Relaxed structures: YScCu2O4

In YScCu2O4, one Cu atom in 8 was replaced by Ni, Zn or Ag. All runs used one cell of 32 atoms, in which the atoms and the lattice relaxed.

YScCu2O4 (P-3m1), relaxed in PBEsol:
{"group": "P-3m1", "cell": {"a": 3.366, "c": 11.271}, "sites": [["Cu", "2d", "1/3", "2/3", 0.257], ["O", "2d", "1/3", "2/3", 0.0966], ["O", "2d", "1/3", "2/3", 0.4168], ["Sc", "1b", 0, 0, 0.5], ["Y", "1a", 0, 0, 0]]}

Ni substituting for Cu in YScCu2O4 (P-3m1), 1 in 8, spin-polarized, relaxed in PBEsol:
{"group": "P3m1", "cell": {"a": 6.739, "c": 11.244}, "sites": [["Cu", "1b", "1/3", "2/3", 0.7443], ["Cu", "3d", 0.3232, 0.1616, 0.7426], ["Cu", "3d", 0.5021, 0.0041, 0.2566], ["Ni", "1a", 0, 0, 0.2584], ["O", "1a", 0, 0, 0.1003], ["O", "1a", 0, 0, 0.4158], ["O", "1b", "1/3", "2/3", 0.5838], ["O", "1b", "1/3", "2/3", 0.9053], ["O", "3d", 0.3272, 0.1636, 0.9032], ["O", "3d", 0.332, 0.166, 0.5826], ["O", "3d", 0.5, 0.0001, 0.4171], ["O", "3d", 0.5028, 0.0056, 0.0956], ["Sc", "1c", "2/3", "1/3", 0.4997], ["Sc", "3d", 0.1674, 0.3348, 0.4994], ["Y", "1c", "2/3", "1/3", 0.9928], ["Y", "3d", 0.1669, 0.3338, 0.0029]]}

Zn substituting for Cu in YScCu2O4 (P-3m1), 1 in 8, spin-polarized, relaxed in PBEsol:
{"group": "P3m1", "cell": {"a": 6.715, "c": 11.371}, "sites": [["Cu", "1b", "1/3", "2/3", 0.7403], ["Cu", "3d", 0.0174, 0.5087, 0.2574], ["Cu", "3d", 0.3557, 0.1779, 0.7442], ["O", "1a", 0, 0, 0.0863], ["O", "1a", 0, 0, 0.423], ["O", "1b", "1/3", "2/3", 0.5832], ["O", "1b", "1/3", "2/3", 0.8977], ["O", "3d", 0.0021, 0.5011, 0.417], ["O", "3d", 0.0132, 0.5066, 0.0972], ["O", "3d", 0.3376, 0.1688, 0.5853], ["O", "3d", 0.3482, 0.1741, 0.9038], ["Sc", "1c", "2/3", "1/3", 0.4985], ["Sc", "3d", 0.167, 0.3339, 0.5034], ["Y", "1c", "2/3", "1/3", 0.017], ["Y", "3d", 0.1671, 0.3343, 0.9914], ["Zn", "1a", 0, 0, 0.2547]]}

Ag substituting for Cu in YScCu2O4 (P-3m1), 1 in 8, relaxed in PBEsol:
{"group": "P3m1", "cell": {"a": 6.72, "c": 11.386}, "sites": [["Ag", "1a", 0, 0, 0.2549], ["Cu", "1b", "1/3", "2/3", 0.7401], ["Cu", "3d", 0.0219, 0.511, 0.2573], ["Cu", "3d", 0.3626, 0.1813, 0.7444], ["O", "1a", 0, 0, 0.0788], ["O", "1a", 0, 0, 0.4309], ["O", "1b", "1/3", "2/3", 0.5834], ["O", "1b", "1/3", "2/3", 0.897], ["O", "3d", 0.004, 0.502, 0.4163], ["O", "3d", 0.0145, 0.5073, 0.0976], ["O", "3d", 0.3413, 0.1706, 0.5857], ["O", "3d", 0.3508, 0.1754, 0.9037], ["Sc", "1c", "2/3", "1/3", 0.4982], ["Sc", "3d", 0.1669, 0.3338, 0.504], ["Y", "1c", "2/3", "1/3", 0.0187], ["Y", "3d", 0.1672, 0.3343, 0.9904]]}
